Relaxed structures: Pd4PtSe

In Pd4PtSe, every Pt atom was replaced by Ni or Cu. Each began in the structure of Pd4PtSe, and the atoms and the lattice relaxed within its symmetry.

Pd4PtSe (C2/m), unstable to distortion according to a learned potential, relaxed in r2SCAN:
{"group": "C2/m", "cell": {"a": 9.215, "b": 4.381, "c": 5.437, "beta": 122.66}, "sites": [["Pd", "4i", 0.1437, 0.5, 0.7929], ["Pd", "4i", 0.1892, 0.5, 0.322], ["Pt", "2a", 0, 0, 0], ["Se", "2c", 0, 0, 0.5]]}

NiPd4Se (C2/m), unstable to distortion according to a learned potential, relaxed in r2SCAN:
{"group": "C2/m", "cell": {"a": 9.215, "b": 4.333, "c": 5.427, "beta": 125.77}, "sites": [["Ni", "2a", 0, 0, 0], ["Pd", "4i", 0.1585, 0.5, 0.7962], ["Pd", "4i", 0.1742, 0.5, 0.3036], ["Se", "2c", 0, 0, 0.5]]}

NiPd4Se (C2/m), unstable to distortion according to a learned potential, relaxed in PBEsol:
{"group": "C2/m", "cell": {"a": 9.147, "b": 4.301, "c": 5.377, "beta": 125.95}, "sites": [["Ni", "2a", 0, 0, 0], ["Pd", "4i", 0.1585, 0.5, 0.7967], ["Pd", "4i", 0.1744, 0.5, 0.3054], ["Se", "2c", 0, 0, 0.5]]}

CuPd4Se (C2/m), relaxed in PBEsol:
{"group": "C2/m", "cell": {"a": 9.046, "b": 4.318, "c": 5.542, "beta": 126.43}, "sites": [["Cu", "2a", 0, 0, 0], ["Pd", "4i", 0.1572, 0.5, 0.5145], ["Pd", "4i", 0.1772, 0.5, 0.0453], ["Se", "2c", 0, 0, 0.5]]}

NiPd4Se (C2/m), held on the lattice of Pd4PtSe, relaxed in r2SCAN:
{"group": "C2/m", "cell": {"a": 9.214, "b": 4.381, "c": 5.437, "beta": 122.65}, "sites": [["Ni", "2a", 0, 0, 0], ["Pd", "4i", 0.1552, 0.5, 0.7909], ["Pd", "4i", 0.1761, 0.5, 0.301], ["Se", "2c", 0, 0, 0.5]]}

NiPd4Se (C2/m), held on the lattice of Pd4PtSe, relaxed in PBEsol:
{"group": "C2/m", "cell": {"a": 9.149, "b": 4.337, "c": 5.391, "beta": 122.79}, "sites": [["Ni", "2a", 0, 0, 0], ["Pd", "4i", 0.1549, 0.5, 0.7924], ["Pd", "4i", 0.1768, 0.5, 0.3042], ["Se", "2c", 0, 0, 0.5]]}
